Relaxed structures: MoTe2

Biaxial strain was applied to MoTe2 in the (0001) plane. Positive strain is tensile. The atoms and the rest of the lattice relaxed, so that the only stress is the imposed one.

MoTe2 (P63/mmc), relaxed in BEEF-vdW (VASP):
{"group": "P6_3/mmc", "cell": {"a": 3.569, "c": 14.623}, "sites": [["Mo", "2c", "1/3", "2/3", 0.25], ["Te", "4f", "1/3", "2/3", 0.6258]]}

MoTe2 (P63/mmc), -1% biaxial strain in the (0001) plane, relaxed in r2SCAN+rVV10 (VASP):
{"group": "P6_3/mmc", "cell": {"a": 3.511, "c": 14.28}, "sites": [["Mo", "2c", "1/3", "2/3", 0.25], ["Te", "4f", "1/3", "2/3", 0.6233]]}

MoTe2 (P63/mmc), -1% biaxial strain in the (0001) plane, relaxed in BEEF-vdW (VASP):
{"group": "P6_3/mmc", "cell": {"a": 3.534, "c": 14.695}, "sites": [["Mo", "2c", "1/3", "2/3", 0.25], ["Te", "4f", "1/3", "2/3", 0.6256]]}

MoTe2 (P63/mmc), -2% biaxial strain in the (0001) plane, relaxed in r2SCAN+rVV10 (VASP):
{"group": "P6_3/mmc", "cell": {"a": 3.475, "c": 14.358}, "sites": [["Mo", "2c", "1/3", "2/3", 0.25], ["Te", "4f", "1/3", "2/3", 0.623]]}

MoTe2 (P63/mmc), -2% biaxial strain in the (0001) plane, relaxed in BEEF-vdW (VASP):
{"group": "P6_3/mmc", "cell": {"a": 3.498, "c": 14.767}, "sites": [["Mo", "2c", "1/3", "2/3", 0.25], ["Te", "4f", "1/3", "2/3", 0.6253]]}

MoTe2 (P63/mmc), -3% biaxial strain in the (0001) plane, relaxed in r2SCAN+rVV10 (VASP):
{"group": "P6_3/mmc", "cell": {"a": 3.44, "c": 14.435}, "sites": [["Mo", "2c", "1/3", "2/3", 0.25], ["Te", "4f", "1/3", "2/3", 0.6227]]}

MoTe2 (P63/mmc), -3% biaxial strain in the (0001) plane, relaxed in rev-vdW-DF2 (VASP):
{"group": "P6_3/mmc", "cell": {"a": 3.428, "c": 14.288}, "sites": [["Mo", "2c", "1/3", "2/3", 0.25], ["Te", "4f", "1/3", "2/3", 0.62]]}

MoTe2 (P63/mmc), -3% biaxial strain in the (0001) plane, relaxed in BEEF-vdW (VASP):
{"group": "P6_3/mmc", "cell": {"a": 3.462, "c": 14.849}, "sites": [["Mo", "2c", "1/3", "2/3", 0.25], ["Te", "4f", "1/3", "2/3", 0.625]]}

MoTe2 (P63/mmc), -3% biaxial strain in the (0001) plane, other dimensions held, relaxed in r2SCAN+rVV10 (VASP):
{"group": "P6_3/mmc", "cell": {"a": 3.44, "c": 14.205}, "sites": [["Mo", "2c", "1/3", "2/3", 0.25], ["Te", "4f", "1/3", "2/3", 0.6209]]}

MoTe2 (P63/mmc), -3% biaxial strain in the (0001) plane, other dimensions held, relaxed in rev-vdW-DF2 (VASP):
{"group": "P6_3/mmc", "cell": {"a": 3.428, "c": 14.063}, "sites": [["Mo", "2c", "1/3", "2/3", 0.25], ["Te", "4f", "1/3", "2/3", 0.6182]]}

MoTe2 (P63/mmc), -3% biaxial strain in the (0001) plane, other dimensions held, relaxed in BEEF-vdW (VASP):
{"group": "P6_3/mmc", "cell": {"a": 3.462, "c": 14.622}, "sites": [["Mo", "2c", "1/3", "2/3", 0.25], ["Te", "4f", "1/3", "2/3", 0.6232]]}
